Computed properties of Hg6TeS5 (P31m)

Hg6TeS5 was built from ZnTe (P63mc) by replacing 83.3% of the Te by S in an ordered pattern, then replacing Zn by Hg.

How was it computed?
We optimised the atoms and lattice with plane-wave PBEsol in VASP, keeping the symmetry. We then ran the hybrid HSE06 (VASP) on the result. For comparison we relaxed it with the machine-learned potential PET-OMat-S+D3(BJ).

Computing times, on virtual CPUs of a shared Intel Xeon server
Method | k-points | One run
PBEsol (VASP) | 4×5×5 | 2.7 min on 1 CPU
r2SCAN (VASP) | 4×5×5 | 2.6 min on 8 CPUs
MN15-L (VASP) | 4×5×5 | 17 min on 8 CPUs
PBE0 (VASP) | 2×3×3 | 4.4 min on 8 CPUs
HSE06 (VASP) | 3×3×3 | 5.1 min on 16 CPUs
PET-OMat-S+D3(BJ) | n/a | under 1 s on 1 CPU
One run is the wall time to compute the 12-atom cell from scratch, at fixed geometry with those k-points, plus any analysis of its bands, orbitals and charges, which differs between methods. Semilocal runs correct the energies, forces and stresses of HSE06 (VASP) for a coarse k-mesh, and a single run's time leaves them out.

Spin-orbit coupling is left out of the properties listed below, though the crystal holds Hg and Te. The formation energy's elemental references include the S8 molecule. The HSE06 k-mesh is coarse, which can put its gap about 0.1 eV off.

Where are the atoms?
data_Hg6TeS5
_symmetry_space_group_name_H-M 'P31m'
_symmetry_Int_Tables_number 157
_cell_length_a 7.336
_cell_length_b 7.336
_cell_length_c 6.924
_cell_angle_alpha 90
_cell_angle_beta 90
_cell_angle_gamma 120
loop_
_atom_site_label
_atom_site_fract_x
_atom_site_fract_y
_atom_site_fract_z
Hg1 0 0.3572 0.9869
Hg2 0.3333 0.6667 0.4919
Hg3 0 0 0.5266
S1 0 0.3407 0.6182
S2 0.3333 0.6667 0.1211
Te1 0 0 0.122

What does the calculation predict?
Band gap (eV): PBEsol gives 0.00, HSE06 gives 0.31
Formation energy (eV/atom): PBEsol gives −0.156, PET-OMat-S+D3(BJ) gives −0.167
Volume per atom (Å³): PBEsol gives 26.89, PET-OMat-S+D3(BJ) gives 27.36
Bulk modulus (GPa): PBEsol gives 56, PET-OMat-S+D3(BJ) gives 52

It has no band gap in PBEsol. In GPAW, PBEsol gives a formation energy of −0.202 eV/atom. PBE0 typically makes a semiconductor's gap 0.5 eV too wide. The hybrid PBE0 in the program VASP disagrees on the band gap, giving 0.82 eV. Local-orbital LDA in the program SIESTA disagrees on the formation energy, giving −0.308 eV/atom.

What is known of its stability?
At 0 K, PBEsol finds no imaginary vibration at the zone centre.